Relaxed structures: CeRuSi3

In CeRuSi3, one Ru atom in 5 was replaced by Pd or Os. All runs used one cell of 25 atoms, in which the atoms and the lattice relaxed.

Pd substituting for Ru in CeRuSi3 (I4mm), 1 in 5, relaxed in r2SCAN:
{"group": "I4", "cell": {"a": 9.368, "c": 9.901}, "sites": [["Ce", "2a", 0, 0, 0.7986], ["Ce", "8c", 0.099, 0.6991, 0.2983], ["Pd", "2a", 0, 0, 0.4602], ["Ru", "8c", 0.0998, 0.7, 0.9582], ["Si", "2a", 0, 0, 0.2182], ["Si", "4b", 0, 0.5, 0.0666], ["Si", "8c", 0.0999, 0.1996, 0.0666], ["Si", "8c", 0.1002, 0.7001, 0.7229], ["Si", "8c", 0.1028, 0.2043, 0.5704]]}

Pd substituting for Ru in CeRuSi3 (I4mm), 1 in 5, relaxed in PBEsol:
{"group": "I4", "cell": {"a": 9.302, "c": 9.846}, "sites": [["Ce", "2a", 0, 0, 0.7998], ["Ce", "8c", 0.0993, 0.699, 0.2993], ["Pd", "2a", 0, 0, 0.4593], ["Ru", "8c", 0.0999, 0.7001, 0.9575], ["Si", "2a", 0, 0, 0.2187], ["Si", "4b", 0, 0.5, 0.0667], ["Si", "8c", 0.0999, 0.1998, 0.0671], ["Si", "8c", 0.1002, 0.7, 0.7222], ["Si", "8c", 0.1025, 0.2039, 0.5702]]}

Os substituting for Ru in CeRuSi3 (I4mm), 1 in 5, relaxed in r2SCAN:
{"group": "I4", "cell": {"a": 9.339, "c": 9.958}, "sites": [["Ce", "2a", 0, 0, 0.7963], ["Ce", "8c", 0.0998, 0.7005, 0.2974], ["Os", "2a", 0, 0, 0.4585], ["Ru", "8c", 0.0991, 0.7004, 0.959], ["Si", "2a", 0, 0, 0.2242], ["Si", "4b", 0, 0.5, 0.067], ["Si", "8c", 0.0999, 0.6998, 0.7249], ["Si", "8c", 0.1007, 0.2014, 0.5672], ["Si", "8c", 0.1009, 0.2009, 0.0673]]}

Os substituting for Ru in CeRuSi3 (I4mm), 1 in 5, relaxed in PBEsol:
{"group": "I4", "cell": {"a": 9.273, "c": 9.907}, "sites": [["Ce", "2a", 0, 0, 0.7973], ["Ce", "8c", 0.0998, 0.7005, 0.2985], ["Os", "2a", 0, 0, 0.4574], ["Ru", "8c", 0.0991, 0.7004, 0.958], ["Si", "2a", 0, 0, 0.2228], ["Si", "4b", 0, 0.5, 0.0673], ["Si", "8c", 0.0998, 0.6998, 0.7241], ["Si", "8c", 0.1007, 0.2015, 0.5677], ["Si", "8c", 0.1008, 0.2008, 0.0675]]}
